Relaxed structures from a DFT study of Pd on In's site in InP (F-43m)

They can include metastable forms and reference structures, such as a clean host or a free molecule. Learned potentials proposed many of the starting structures, and made any amorphous part.

A periodic cell (In63P64Pd, charge -2, atomic moments summing to 0.7 μB), relaxed in r2SCAN+rVV10:
128
Lattice="-11.7714 0 11.7714 0 11.7714 11.7714 -11.7714 11.7714 0" pbc="T T T"
P -4.413 4.412 4.41
P -7.361 7.352 4.412
P -10.297 10.302 4.39
P -13.227 13.247 4.379
In -11.776 5.892 5.883
In -5.889 5.881 5.884
In -8.837 8.842 5.87
In -11.77 11.772 5.855
In -14.705 14.693 5.86
P -13.243 10.307 7.349
P -10.298 13.242 7.345
P -13.25 16.176 7.346
P -7.364 4.412 7.36
P -10.295 7.361 7.356
P -4.417 7.351 7.356
P -7.354 10.296 7.355
P -16.194 13.248 7.354
In -8.843 5.876 8.842
In -11.775 8.831 8.823
In -5.866 8.843 8.838
In -14.723 11.771 8.823
In -8.821 11.779 8.822
In -17.692 14.69 8.843
In -11.768 14.715 8.819
In -14.715 17.649 8.831
P -10.307 4.399 10.305
P -13.245 7.362 10.301
P -7.354 7.362 10.293
P -16.198 10.307 10.303
P -10.297 10.304 10.297
P -4.383 10.304 10.296
P -19.178 13.24 10.317
P -13.247 13.246 10.297
P -7.344 13.241 10.299
P -16.202 16.176 10.294
P -10.298 16.185 10.297
P -13.248 19.121 10.291
Pd -11.763 0.032 11.764
In -17.66 5.891 11.767
In -11.773 5.874 11.773
In -5.884 5.892 11.777
In -14.724 8.831 11.77
In -8.822 8.831 11.774
In -17.696 11.77 11.775
In -11.773 11.774 11.771
In -5.851 11.771 11.768
In -20.673 14.672 11.845
In -14.726 14.714 11.775
In -8.82 14.715 11.766
In -11.773 17.666 11.77
In -14.643 20.648 11.802
P -13.074 22.152 13.095
P -13.24 4.403 13.241
P -16.192 7.362 13.25
P -10.3 7.362 13.244
P -19.165 10.302 13.244
P -13.248 10.303 13.246
P -7.347 10.307 13.24
P -22.181 13.151 13.177
P -16.201 13.241 13.243
P -10.299 13.246 13.244
P -4.371 13.244 13.225
P -19.136 16.192 13.237
P -13.248 16.185 13.244
P -7.346 16.176 13.248
P -16.169 19.145 13.228
P -10.296 19.121 13.246
In -14.611 23.5 14.617
In -14.705 5.878 14.701
In -17.681 8.844 14.703
In -11.771 8.831 14.721
In -20.652 11.839 14.67
In -14.724 11.778 14.721
In -8.824 11.77 14.718
In -23.476 14.696 14.672
In -17.672 14.724 14.719
In -11.778 14.714 14.722
In -5.858 14.691 14.699
In -8.833 17.65 14.709
In -20.592 17.665 14.722
In -14.719 17.67 14.716
In -17.636 20.609 14.714
In -11.801 20.637 14.66
P -13.253 7.361 16.188
P -16.192 10.296 16.186
P -10.303 10.307 16.194
P -19.128 13.241 16.188
P -13.246 13.241 16.197
P -7.354 13.248 16.187
P -22.069 16.204 16.193
P -16.188 16.193 16.185
P -10.297 16.176 16.195
P -13.234 19.139 16.177
P -19.123 19.151 16.189
P -16.155 22.1 16.156
In -20.593 14.725 17.648
In -14.717 20.608 17.639
In -11.771 5.892 17.659
In -14.71 8.843 17.672
In -17.657 11.783 17.657
In -11.777 11.77 17.69
In -14.721 14.724 17.669
In -8.844 14.691 17.682
In -17.658 17.668 17.659
In -20.6 20.608 17.676
In -17.659 23.531 17.656
P -16.187 13.241 19.128
P -19.127 16.192 19.131
P -13.243 16.198 19.128
P -22.079 19.131 19.13
P -16.192 19.151 19.126
P -13.247 10.298 19.153
P -10.319 13.243 19.167
P -19.159 22.1 19.157
In -14.662 11.839 20.645
In -17.644 14.725 20.596
In -20.597 17.67 20.597
In -14.724 17.664 20.593
In -23.507 20.628 20.645
In -17.68 20.608 20.6
In -11.845 14.681 20.655
In -20.708 23.49 20.698
P -16.185 16.198 22.074
P -19.137 19.136 22.082
P -13.156 13.151 22.161
P -22.234 22.125 22.213
In -14.655 14.685 23.473
In -20.663 20.637 23.502

A periodic cell (In63P64Pd, atomic moments summing to 0.6 μB), relaxed in r2SCAN+rVV10:
128
Lattice="-11.7714 0 11.7714 0 11.7714 11.7714 -11.7714 11.7714 0" pbc="T T T"
In -8.83 5.891 2.94
In -2.935 5.864 2.934
In -5.888 8.822 2.942
In -11.767 8.887 2.905
In -14.67 11.775 2.905
P -4.411 4.404 4.415
P -7.354 7.349 4.419
P -10.286 10.304 4.421
P -13.233 13.245 4.414
In -5.886 0.004 5.886
In -11.768 5.895 5.881
In -5.883 5.873 5.888
In -14.709 8.846 5.88
In -8.823 8.82 5.892
In -2.944 8.821 5.883
In -11.764 11.773 5.887
In -5.886 11.766 5.886
In -14.708 14.709 5.888
P -7.36 4.404 7.361
P -4.414 7.35 7.357
P -10.298 7.351 7.366
P -13.237 10.306 7.363
P -7.354 10.297 7.362
P -16.187 13.243 7.363
P -10.294 13.249 7.359
P -13.24 16.19 7.36
In -14.718 5.896 8.826
In -8.836 5.863 8.839
In -17.666 8.843 8.832
In -11.771 8.829 8.834
In -5.881 8.821 8.831
In -14.713 11.773 8.835
In -8.824 11.776 8.829
In -17.665 14.706 8.839
In -11.767 14.719 8.831
In -14.709 17.662 8.835
P -10.312 4.386 10.308
P -13.241 7.356 10.304
P -7.362 7.352 10.299
P -16.187 10.306 10.308
P -10.298 10.305 10.299
P -4.409 10.308 10.289
P -19.144 13.238 10.312
P -13.242 13.25 10.303
P -7.352 13.251 10.296
P -16.188 16.188 10.303
P -10.299 16.196 10.302
P -13.238 19.148 10.301
Pd -11.778 0.051 11.78
In -17.663 5.896 11.769
In -11.775 5.873 11.773
In -5.882 5.894 11.772
In -14.715 8.829 11.773
In -8.83 8.83 11.771
In -20.643 8.889 11.762
In -2.894 8.892 11.771
In -17.663 11.772 11.781
In -11.771 11.775 11.772
In -5.877 11.776 11.764
In -20.642 14.665 11.798
In -14.715 14.718 11.776
In -8.827 14.72 11.767
In -11.77 17.672 11.772
P -13.123 22.207 13.134
P -13.236 4.386 13.237
P -16.182 7.352 13.245
P -10.304 7.356 13.237
P -13.245 10.305 13.243
P -7.356 10.308 13.234
P -22.15 13.119 13.186
P -16.189 13.25 13.247
P -4.403 13.245 13.234
P -10.301 13.251 13.239
P -19.142 16.181 13.239
P -13.242 16.195 13.241
P -7.355 16.189 13.242
P -10.3 19.146 13.242
P -16.164 19.162 13.23
P -19.134 10.305 13.254
In -8.828 5.893 14.715
In -11.773 8.828 14.71
In -5.877 8.846 14.707
In -20.603 11.793 14.715
In -14.718 11.775 14.715
In -8.831 11.774 14.709
In -23.513 14.676 14.688
In -17.656 14.728 14.715
In -11.775 14.719 14.712
In -5.879 14.709 14.707
In -14.707 17.68 14.705
P -13.245 7.351 16.178
P -16.188 10.297 16.184
P -10.306 10.307 16.18
P -7.359 13.244 16.183
P -19.122 13.259 16.193
P -13.249 13.251 16.183
P -22.073 16.188 16.18
P -16.184 16.211 16.179
P -10.302 16.188 16.186
P -19.127 19.147 16.18
P -13.233 19.16 16.167
P -16.168 22.089 16.169
In -14.718 14.73 17.649
In -11.771 5.896 17.663
In -8.833 8.842 17.66
In -11.781 11.772 17.655
In -20.6 14.729 17.661
In -8.835 14.707 17.661
In -17.658 17.677 17.655
P -13.254 10.304 19.125
P -10.313 13.24 19.134
P -16.192 13.261 19.118
P -19.131 16.209 19.131
P -13.244 16.186 19.134
P -16.185 19.148 19.126
P -22.08 19.159 19.144
P -19.146 22.085 19.142
In -11.763 8.887 20.635
In -14.709 11.795 20.596
In -8.873 11.765 20.638
In -17.659 14.731 20.597
In -11.8 14.671 20.629
In -20.606 17.681 20.605
P -13.178 13.12 22.14
P -16.177 16.187 22.073
P -19.148 19.16 22.081
P -22.192 22.199 22.185
In -14.68 14.674 23.509

A periodic cell (In26P27Pd, charge +1), relaxed in HSE06:
54
Lattice="-8.8286 0 8.8286 0 8.8286 8.8286 -8.8286 8.8286 0" pbc="T T T"
In -2.933 0.062 2.938
In -2.919 5.805 2.924
In -8.812 5.962 2.922
In -8.804 11.694 2.941
In -5.808 8.773 3.025
P -4.412 4.376 4.416
P -7.332 7.326 4.464
P -10.282 10.276 4.454
In -3.009 8.791 5.815
In -5.894 0.063 5.892
In -5.902 5.805 5.912
In -11.766 5.876 5.894
In -8.812 8.803 5.922
In -11.755 11.789 5.903
In -5.896 11.788 5.902
P -4.452 7.335 7.337
P -7.378 4.312 7.377
P -10.284 7.317 7.374
P -13.207 10.274 7.375
P -7.361 10.307 7.368
P -10.289 13.271 7.366
Pd -8.821 0.163 8.837
In -8.827 5.827 8.831
In -14.744 5.964 8.848
In -2.909 5.968 8.806
In -11.738 8.802 8.845
In -5.915 8.805 8.818
In -14.724 11.691 8.848
In -2.932 11.692 8.799
In -8.825 11.794 8.832
P -10.156 16.37 10.173
P -10.277 4.311 10.282
P -13.197 7.327 10.324
P -7.369 7.318 10.288
P -16.176 10.032 10.319
P -10.291 10.307 10.293
P -4.442 10.277 10.285
P -13.231 13.249 10.285
P -7.362 13.273 10.298
In -8.841 8.806 11.74
In -5.888 5.879 11.766
In -11.757 11.787 11.758
In -5.9 11.787 11.755
P -10.32 7.333 13.202
P -13.242 10.343 13.244
P -7.373 10.28 13.211
P -10.288 13.253 13.23
P -13.24 16.178 13.246
P -16.194 13.251 13.257
In -8.847 5.965 14.74
In -8.862 11.696 14.717
P -10.297 10.047 16.178
P -13.254 13.252 16.203
P -16.32 16.371 16.323

A periodic cell (In26P27Pd, net moment 1 μB), relaxed in HSE06:
54
Lattice="-8.8286 0 8.8286 0 8.8286 8.8286 -8.8286 8.8286 0" pbc="T T T"
In -5.923 5.931 0.016
In -2.881 0.036 2.89
In -8.809 5.922 2.927
In -2.933 5.859 2.93
P -4.412 4.397 4.416
P -7.334 7.344 4.433
P -10.277 10.294 4.423
In -5.95 0.036 5.937
In -11.779 5.902 5.883
In -5.888 5.858 5.904
In -0.019 5.931 5.911
In -8.813 8.817 5.894
In -11.777 11.765 5.888
P -4.412 7.354 7.342
P -7.371 4.371 7.364
P -10.295 7.35 7.365
P -13.248 10.289 7.38
P -7.351 10.304 7.357
P -10.3 13.232 7.354
Pd -8.832 0.081 8.83
In -8.829 5.868 8.828
In -2.898 5.938 8.812
In -11.77 8.817 8.843
In -5.885 8.82 8.817
In -8.824 11.776 8.831
In -14.751 11.735 8.864
P -10.121 16.278 10.166
P -10.29 4.371 10.289
P -13.238 7.348 10.32
P -7.361 7.351 10.293
P -16.232 10.136 10.274
P -10.303 10.304 10.301
P -4.403 10.293 10.276
P -7.349 13.232 10.31
P -13.235 13.265 10.288
In -5.881 5.901 11.772
In -14.702 8.845 11.794
In -8.84 8.82 11.764
In -17.621 11.743 11.75
In -11.775 11.791 11.768
In -5.877 11.761 11.772
P -10.318 7.351 13.231
P -13.245 10.325 13.241
P -7.381 10.299 13.241
P -10.304 13.269 13.23
P -13.244 16.223 13.242
P -16.188 13.265 13.252
In -11.779 8.86 14.696
In -8.883 11.749 14.729
In -14.712 11.792 14.715
P -10.253 10.159 16.21
P -13.254 13.269 16.193
P -16.346 16.281 16.342
In -11.74 11.74 17.603

A periodic cell (In26P27Pd, charge -1, net moment 2 μB), relaxed in HSE06:
54
Lattice="-8.8286 0 8.8286 0 8.8286 8.8286 -8.8286 8.8286 0" pbc="T T T"
In -2.907 0.003 2.909
In -8.853 5.948 2.909
P -4.413 4.408 4.415
P -7.344 7.345 4.426
P -10.294 10.298 4.422
In -5.921 0.003 5.92
In -5.901 5.861 5.906
In -8.822 8.823 5.888
In -11.763 11.785 5.895
P -4.419 7.35 7.347
P -7.367 4.358 7.364
P -10.294 7.342 7.363
P -13.237 10.298 7.362
P -7.357 10.307 7.361
P -10.296 13.268 7.36
Pd -8.829 0.099 8.831
In -8.829 5.851 8.828
In -14.752 5.951 8.806
In -11.771 8.823 8.834
In -5.885 8.824 8.824
In -8.826 11.797 8.831
In -2.899 5.956 8.85
In -14.749 11.71 8.875
P -10.182 16.314 10.199
P -10.292 4.358 10.291
P -13.232 7.345 10.314
P -7.362 7.343 10.295
P -16.219 10.144 10.272
P -10.298 10.307 10.299
P -4.415 10.299 10.294
P -13.238 13.252 10.282
P -7.355 13.269 10.302
In -17.61 11.712 11.741
In -11.752 5.86 11.756
In -14.703 8.846 11.784
In -8.833 8.825 11.771
In -11.775 11.793 11.773
In -5.893 11.781 11.763
In -14.71 14.709 11.774
P -10.31 7.35 13.236
P -13.244 10.316 13.242
P -7.362 10.3 13.241
P -16.201 13.253 13.248
P -10.288 13.254 13.236
P -13.243 16.198 13.243
In -11.779 8.857 14.704
In -8.887 11.715 14.74
In -14.712 11.793 14.711
In -11.778 14.708 14.71
In -8.805 5.955 14.753
P -10.265 10.158 16.214
P -13.25 13.253 16.202
P -16.292 16.316 16.3
In -11.741 11.713 17.599

A periodic cell (In26P27Pd, charge -2, net moment 1 μB), relaxed in HSE06:
54
Lattice="-8.8286 0 8.8286 0 8.8286 8.8286 -8.8286 8.8286 0" pbc="T T T"
P -4.416 4.413 4.413
P -7.351 7.355 4.391
P -10.29 10.302 4.39
In -5.89 5.904 5.891
In -8.823 8.828 5.863
In -11.783 11.75 5.88
P -10.309 13.225 7.346
P -7.355 4.405 7.356
P -10.303 7.363 7.357
P -4.384 7.354 7.352
P -13.276 10.299 7.367
P -7.346 10.296 7.351
In -8.829 5.88 8.829
Pd -17.647 8.835 8.834
In -11.8 8.828 8.834
In -5.858 8.828 8.822
In -8.83 11.774 8.828
In -14.768 11.748 8.899
In -11.72 14.744 8.863
P -16.287 10.219 10.213
P -10.155 16.239 10.165
P -10.301 4.405 10.303
P -13.275 7.356 10.304
P -7.352 7.362 10.302
P -10.309 10.296 10.308
P -4.382 10.3 10.292
P -7.35 13.228 10.308
P -13.24 13.255 10.297
In -14.77 8.911 11.721
In -17.59 11.754 11.727
In -8.865 14.741 11.729
In -11.685 17.618 11.69
In -11.772 5.904 11.762
In -8.835 8.827 11.793
In -11.79 11.784 11.792
In -5.88 11.751 11.773
In -14.697 14.724 11.786
P -13.238 10.277 13.247
P -16.182 13.254 13.246
P -10.296 13.251 13.245
P -13.24 16.23 13.244
P -10.308 7.353 13.265
P -7.367 10.302 13.268
In -14.69 11.783 14.698
In -11.787 14.72 14.701
In -11.712 8.91 14.769
In -8.898 11.745 14.765
In -17.626 14.739 14.753
In -14.802 17.616 14.793
P -13.239 13.252 16.195
P -10.188 10.204 16.288
P -16.332 16.235 16.316
In -11.713 11.741 17.586
In -14.766 14.744 17.617

A periodic cell (In26P27Pd, charge -3), relaxed in HSE06:
54
Lattice="-8.8286 0 8.8286 0 8.8286 8.8286 -8.8286 8.8286 0" pbc="T T T"
P -4.415 4.43 4.413
P -7.362 7.362 4.383
P -10.307 10.31 4.395
In -5.898 5.917 5.892
In -8.832 8.834 5.86
In -11.761 11.788 5.895
P -7.348 4.39 7.349
P -10.299 7.348 7.357
P -4.388 7.36 7.362
P -13.258 10.31 7.351
P -7.354 10.303 7.354
P -10.298 13.279 7.36
In -8.829 5.852 8.829
In -11.794 8.834 8.826
In -5.863 8.834 8.831
In -8.828 11.803 8.828
Pd -8.824 17.619 8.833
In -14.778 11.71 8.907
In -11.719 14.778 8.914
P -16.325 10.172 10.158
P -10.216 16.306 10.211
P -10.309 4.389 10.31
P -7.356 7.348 10.302
P -13.271 7.361 10.295
P -10.301 10.304 10.304
P -4.396 10.31 10.309
P -13.246 13.23 10.285
P -7.36 13.282 10.297
In -14.787 8.926 11.697
In -17.577 11.709 11.705
In -8.918 14.781 11.713
In -11.736 17.595 11.733
In -11.762 5.918 11.761
In -8.826 8.834 11.797
In -11.794 11.783 11.801
In -5.901 11.788 11.759
In -14.708 14.685 11.779
P -13.24 10.261 13.246
P -16.202 13.231 13.239
P -13.241 16.169 13.244
P -10.295 7.361 13.273
P -7.349 10.308 13.263
P -10.276 13.229 13.251
In -14.687 11.783 14.69
In -11.777 14.681 14.706
In -11.696 8.926 14.792
In -8.911 11.703 14.785
In -17.572 14.779 14.771
In -14.75 17.596 14.751
P -13.234 13.229 16.207
P -10.15 10.159 16.338
P -16.272 16.307 16.272
In -11.702 11.704 17.576
In -14.769 14.779 17.568

A periodic cell (In26P27Pd, charge -1), relaxed in HSE06:
54
Lattice="-8.8286 0 8.8286 0 8.8286 8.8286 -8.8286 8.8286 0" pbc="T T T"
Pd -8.814 8.818 0.01
In -11.651 8.825 2.838
P -4.416 4.402 4.412
P -7.338 7.354 4.402
P -10.271 10.302 4.389
In -2.974 2.895 5.868
In -11.79 5.915 5.874
In -5.879 5.896 5.892
In -0.026 5.88 5.902
In -8.817 8.824 5.87
P -4.379 7.359 7.343
P -7.342 10.295 7.347
P -10.32 13.182 7.336
P -7.358 4.415 7.358
P -10.304 7.37 7.36
P -13.289 10.294 7.388
In -8.829 5.892 8.829
In -11.798 8.823 8.841
In -5.86 8.824 8.815
In -8.829 11.755 8.828
In -11.718 14.727 8.815
In -5.94 14.726 8.834
In -14.772 11.771 8.896
P -10.086 16.189 10.133
P -16.292 10.226 10.236
P -10.299 4.415 10.3
P -13.281 7.359 10.312
P -7.351 7.37 10.299
P -10.316 10.296 10.31
P -4.369 10.294 10.271
P -7.34 13.186 10.319
P -13.232 13.273 10.299
In -14.765 8.908 11.738
In -17.596 11.789 11.742
In -11.783 5.897 11.761
In -5.865 5.919 11.783
In -8.842 8.824 11.785
In -5.861 11.725 11.783
In -11.79 11.786 11.786
In -8.809 14.709 11.752
P -13.238 10.291 13.247
P -10.31 13.27 13.238
P -13.241 16.263 13.244
P -10.32 7.354 13.253
P -7.386 10.301 13.267
P -16.168 13.274 13.254
In -14.691 11.786 14.704
In -6.007 8.824 14.817
In -11.715 8.909 14.754
In -8.892 11.778 14.751
P -13.246 13.271 16.191
P -10.181 10.211 16.267
P -16.4 16.185 16.348
In -11.709 11.764 17.588

A periodic cell (In26P27Pd, charge +1, net moment 2 μB), relaxed in HSE06:
54
Lattice="-8.8286 0 8.8286 0 8.8286 8.8286 -8.8286 8.8286 0" pbc="T T T"
In -2.915 2.929 0.017
In -5.898 5.882 0.026
In -2.905 0.022 2.911
In -0.014 2.936 2.928
In -8.804 5.881 2.937
In -2.952 5.889 2.95
In -5.876 2.933 2.95
P -4.413 4.401 4.415
P -7.353 7.35 4.413
P -10.287 10.282 4.418
In -5.921 0.022 5.919
In -8.812 2.93 5.909
In -2.953 2.933 5.878
In -11.764 5.882 5.894
In -5.876 5.889 5.879
In -0.026 5.881 5.893
In -8.82 8.816 5.894
In -5.879 11.758 5.887
P -7.356 4.416 7.36
P -10.298 7.35 7.36
P -4.407 7.351 7.356
P -13.243 10.28 7.37
P -7.351 10.288 7.357
P -10.3 13.208 7.356
In -5.906 2.933 8.813
In -8.827 5.892 8.831
In -2.929 5.884 8.801
In -11.766 8.816 8.838
In -5.888 8.817 8.823
In -8.828 11.749 8.83
Pd -8.82 17.619 8.835
P -16.291 10.197 10.201
P -10.182 16.225 10.189
P -10.297 4.416 10.303
P -7.353 7.35 10.303
P -13.249 7.351 10.304
P -10.302 10.288 10.305
P -4.41 10.28 10.292
P -13.242 13.229 10.305
P -7.355 13.21 10.304
In -5.886 5.886 11.769
In -14.738 8.837 11.751
In -8.835 8.816 11.766
In -11.772 11.758 11.778
P -10.302 7.35 13.247
P -13.239 10.284 13.247
P -7.366 10.281 13.243
P -16.177 13.229 13.244
P -10.3 13.227 13.249
P -13.238 16.182 13.247
In -11.742 8.836 14.741
P -13.236 13.228 16.188
P -10.183 10.187 16.297
P -16.302 16.224 16.297

A periodic cell (In26P27Pd, net moment 3 μB), relaxed in HSE06:
54
Lattice="-8.8286 0 8.8286 0 8.8286 8.8286 -8.8286 8.8286 0" pbc="T T T"
In -2.911 2.916 0.007
In -2.93 0.012 2.929
In -0.004 2.919 2.914
In -5.889 2.96 2.941
In -8.838 5.91 2.928
P -4.414 4.422 4.414
P -7.359 7.363 4.409
P -10.301 10.301 4.418
In -5.899 0.012 5.899
In -8.825 2.915 5.918
In -2.942 2.96 5.885
In -11.769 5.879 5.89
In -5.885 5.9 5.881
In -8.827 8.833 5.886
P -7.356 4.418 7.355
P -10.299 7.356 7.357
P -4.41 7.363 7.358
P -13.237 10.301 7.355
P -7.356 10.303 7.358
P -10.296 13.251 7.36
In -5.914 2.92 8.82
In -14.729 5.911 8.823
In -8.829 5.889 8.829
In -2.929 5.911 8.831
In -11.77 8.832 8.829
In -5.886 8.833 8.828
In -8.829 11.779 8.829
Pd -8.824 17.616 8.833
P -16.289 10.209 10.194
P -10.237 16.261 10.234
P -10.3 4.417 10.303
P -13.247 7.364 10.3
P -7.356 7.356 10.301
P -10.3 10.303 10.3
P -4.418 10.301 10.304
P -13.248 13.231 10.295
P -7.36 13.253 10.297
In -14.745 8.851 11.741
In -11.774 5.901 11.773
In -5.888 5.88 11.768
In -8.83 8.833 11.77
In -11.775 11.773 11.779
P -10.298 7.363 13.249
P -13.24 10.289 13.245
P -7.355 10.3 13.24
P -16.19 13.231 13.238
P -13.242 16.178 13.244
P -10.292 13.231 13.253
In -8.823 5.911 14.728
In -11.738 8.851 14.748
In -14.708 11.772 14.71
P -13.234 13.229 16.195
P -10.188 10.2 16.3
P -16.249 16.261 16.251

A periodic cell (In26P27Pd, charge +1), relaxed in DD-RSH-CAM:
54
Lattice="-8.8286 0 8.8286 0 8.8286 8.8286 -8.8286 8.8286 0" pbc="T T T"
In -2.932 0.063 2.938
In -2.917 5.801 2.922
In -8.815 5.966 2.919
In -8.799 11.689 2.938
In -5.804 8.771 3.028
P -4.412 4.376 4.416
P -7.332 7.324 4.465
P -10.281 10.277 4.454
In -3.012 8.79 5.813
In -5.895 0.064 5.892
In -5.904 5.801 5.914
In -11.766 5.875 5.894
In -8.811 8.802 5.922
In -11.755 11.79 5.904
In -5.898 11.791 5.904
P -4.453 7.334 7.336
P -7.38 4.307 7.378
P -10.284 7.316 7.374
P -13.207 10.276 7.375
P -7.361 10.307 7.368
P -10.289 13.273 7.366
Pd -8.82 0.167 8.838
In -8.827 5.825 8.831
In -14.747 5.969 8.846
In -2.906 5.972 8.808
In -11.738 8.802 8.845
In -5.914 8.804 8.818
In -2.929 11.687 8.794
In -8.825 11.795 8.832
In -14.728 11.686 8.853
P -10.155 16.379 10.171
P -10.276 4.306 10.28
P -13.196 7.326 10.324
P -7.369 7.318 10.288
P -16.174 10.025 10.322
P -10.291 10.308 10.293
P -4.442 10.279 10.284
P -13.23 13.25 10.282
P -7.363 13.276 10.297
In -8.841 8.805 11.74
In -5.888 5.878 11.766
In -11.756 11.79 11.757
In -5.901 11.788 11.754
P -10.321 7.332 13.2
P -13.242 10.349 13.243
P -7.374 10.281 13.211
P -10.285 13.255 13.229
P -13.24 16.177 13.246
P -16.198 13.252 13.257
In -8.845 5.97 14.743
In -8.867 11.691 14.72
P -10.298 10.038 16.177
P -13.255 13.253 16.207
P -16.322 16.38 16.324

A periodic cell (In26P27Pd, net moment 1 μB), relaxed in DD-RSH-CAM:
54
Lattice="-8.8286 0 8.8286 0 8.8286 8.8286 -8.8286 8.8286 0" pbc="T T T"
In -5.924 5.933 0.016
In -2.88 0.036 2.889
In -8.809 5.923 2.925
In -2.933 5.857 2.929
P -4.412 4.397 4.416
P -7.332 7.343 4.433
P -10.276 10.296 4.422
In -5.95 0.037 5.938
In -11.78 5.903 5.883
In -5.889 5.857 5.906
In -8.813 8.817 5.894
In -11.777 11.764 5.888
P -4.412 7.354 7.34
P -7.372 4.368 7.364
P -10.295 7.35 7.365
P -13.248 10.29 7.381
P -7.351 10.304 7.357
P -10.3 13.232 7.353
Pd -8.831 0.076 8.831
In -8.829 5.866 8.828
In -2.897 5.94 8.812
In -11.77 8.817 8.843
In -5.885 8.819 8.817
In -8.824 11.776 8.831
In -14.753 11.733 8.869
P -10.123 16.281 10.166
P -10.29 4.368 10.288
P -13.238 7.348 10.321
P -7.361 7.351 10.292
P -16.233 10.131 10.273
P -10.303 10.305 10.301
P -4.403 10.295 10.275
P -7.349 13.232 10.311
P -13.234 13.266 10.286
In -17.616 11.74 11.748
In -5.881 5.901 11.772
In -14.701 8.846 11.795
In -8.84 8.82 11.765
In -11.775 11.793 11.767
In -5.877 11.76 11.772
P -10.319 7.35 13.231
P -13.245 10.327 13.241
P -7.382 10.3 13.241
P -10.303 13.271 13.229
P -13.244 16.225 13.242
P -16.19 13.266 13.253
In -8.847 5.933 14.741
In -11.78 8.862 14.695
In -8.888 11.746 14.73
In -14.713 11.793 14.716
P -10.252 10.153 16.212
P -13.255 13.271 16.194
P -16.345 16.284 16.341
In -11.738 11.738 17.598

A periodic cell (In26P27Pd, charge -1, net moment 2 μB), relaxed in DD-RSH-CAM:
54
Lattice="-8.8286 0 8.8286 0 8.8286 8.8286 -8.8286 8.8286 0" pbc="T T T"
In -2.906 0.001 2.908
In -8.854 5.949 2.908
P -4.413 4.408 4.415
P -7.344 7.344 4.426
P -10.295 10.299 4.422
In -5.922 0.001 5.921
In -5.901 5.859 5.907
In -8.822 8.823 5.887
In -11.762 11.785 5.895
P -4.419 7.349 7.347
P -7.367 4.355 7.364
P -10.294 7.342 7.363
P -13.237 10.299 7.362
P -7.357 10.307 7.361
P -10.296 13.27 7.36
Pd -8.828 0.103 8.831
In -8.829 5.85 8.828
In -14.753 5.952 8.804
In -11.772 8.822 8.834
In -5.885 8.824 8.825
In -8.826 11.797 8.831
In -2.898 5.957 8.852
In -14.749 11.709 8.877
P -10.181 16.316 10.197
P -10.291 4.356 10.291
P -13.232 7.344 10.314
P -7.362 7.343 10.295
P -16.215 10.143 10.275
P -10.298 10.307 10.298
P -4.414 10.3 10.295
P -13.237 13.253 10.28
P -7.355 13.27 10.302
In -17.608 11.711 11.741
In -11.751 5.859 11.755
In -14.7 8.844 11.787
In -8.833 8.825 11.771
In -11.775 11.795 11.772
In -5.893 11.781 11.762
In -14.71 14.708 11.774
P -10.31 7.349 13.236
P -13.244 10.319 13.241
P -7.361 10.301 13.241
P -16.203 13.254 13.248
P -10.287 13.255 13.236
P -13.243 16.199 13.243
In -11.783 8.855 14.701
In -8.889 11.715 14.739
In -14.713 11.795 14.712
In -11.778 14.707 14.71
In -8.804 5.956 14.754
P -10.269 10.157 16.21
P -13.25 13.254 16.203
P -16.293 16.317 16.302
In -11.741 11.712 17.597

A periodic cell (In26P27Pd, charge -2, net moment 1 μB), relaxed in DD-RSH-CAM:
54
Lattice="-8.8286 0 8.8286 0 8.8286 8.8286 -8.8286 8.8286 0" pbc="T T T"
P -4.416 4.414 4.413
P -7.351 7.355 4.389
P -10.291 10.303 4.389
In -5.89 5.904 5.891
In -8.823 8.828 5.862
In -11.783 11.749 5.88
P -10.31 13.225 7.346
P -7.354 4.405 7.355
P -10.303 7.363 7.357
P -4.382 7.354 7.351
P -13.278 10.3 7.366
P -7.346 10.296 7.351
In -8.829 5.879 8.829
Pd -17.646 8.832 8.835
In -11.801 8.828 8.833
In -5.857 8.828 8.823
In -8.83 11.774 8.828
In -14.767 11.749 8.9
In -11.72 14.744 8.864
P -16.287 10.221 10.213
P -10.156 16.238 10.166
P -10.303 4.405 10.304
P -13.277 7.356 10.305
P -7.352 7.363 10.302
P -10.31 10.296 10.308
P -4.38 10.3 10.292
P -7.349 13.229 10.309
P -13.239 13.255 10.296
In -14.77 8.912 11.721
In -17.589 11.754 11.729
In -8.866 14.741 11.729
In -11.684 17.615 11.69
In -11.773 5.905 11.762
In -8.835 8.827 11.794
In -11.791 11.783 11.793
In -5.88 11.75 11.773
In -14.696 14.725 11.786
P -13.238 10.275 13.247
P -16.182 13.254 13.246
P -10.295 13.252 13.245
P -13.24 16.234 13.245
P -10.308 7.353 13.267
P -7.366 10.302 13.269
In -14.69 11.783 14.698
In -11.787 14.721 14.7
In -11.711 8.911 14.77
In -8.899 11.746 14.765
In -17.625 14.738 14.752
In -14.802 17.613 14.793
P -13.239 13.252 16.195
P -10.186 10.205 16.289
P -16.331 16.234 16.314
In -11.713 11.741 17.584
In -14.766 14.743 17.616
